Cs3AgO (P63/mmc)

The starting structure is that of Cs3AuO (P6_3/mmc), with Au replaced by Ag.

PBEsol: plane-wave DFT (VASP), gave the structure
HSE06@PBE: hybrid DFT (GPAW), at the PBEsol geometry
MACE-MPA-0+D3(BJ): machine-learned potential, relaxed for itself
mBJ: DFT with a model potential (VASP), at the PBEsol geometry

Computing times, on virtual CPUs of a shared Intel Xeon server
Method | k-points | One run
PBEsol (VASP) | 4×4×4 | not given
mBJ (VASP) | 4×4×4 | not given
HSE06@PBE (GPAW) | 2×2×2 | 2.2 min on 6 CPUs
MACE-MPA-0+D3(BJ) | n/a | under 1 s on 1 CPU
One run is the wall time to compute the 10-atom cell from scratch, at fixed geometry with those k-points, plus any analysis of its bands, orbitals and charges, which differs between methods.

Property | Method and value
Band gap (eV) | PBEsol gives 1.48, HSE06@PBE gives 2.59, mBJ gives 1.98
Formation energy (eV/atom) | PBEsol gives −0.614, MACE-MPA-0+D3(BJ) gives −0.675
Volume per atom (Å³) | PBEsol gives 38.55, MACE-MPA-0+D3(BJ) gives 37.83
Mean static permittivity | PBEsol gives 11.5
Bulk modulus (GPa) | PBEsol gives 8, MACE-MPA-0+D3(BJ) gives 12
Harmonic-mean electron mass (m_e) | PBEsol gives 0.594, mBJ gives 0.617
Long-wavelength refractive index | PBEsol gives 2.33
Shear modulus (GPa) | PBEsol gives 4, MACE-MPA-0+D3(BJ) gives 9
Debye temperature from elasticity (K) | PBEsol gives 92, MACE-MPA-0+D3(BJ) gives 138

In PBEsol the gap is nearly direct; the valence edge is mainly O p.

At 0 K, PBEsol finds no imaginary vibration at the zone centre.

data_Cs3AgO
_symmetry_space_group_name_H-M 'P63/mmc'
_symmetry_Int_Tables_number 194
_cell_length_a 7.933
_cell_length_b 7.933
_cell_length_c 7.073
_cell_angle_alpha 90
_cell_angle_beta 90
_cell_angle_gamma 120
loop_
_atom_site_label
_atom_site_fract_x
_atom_site_fract_y
_atom_site_fract_z
O1 0 0 0
Ag1 0.6667 0.3333 0.25
Cs1 0.157 0.3139 0.25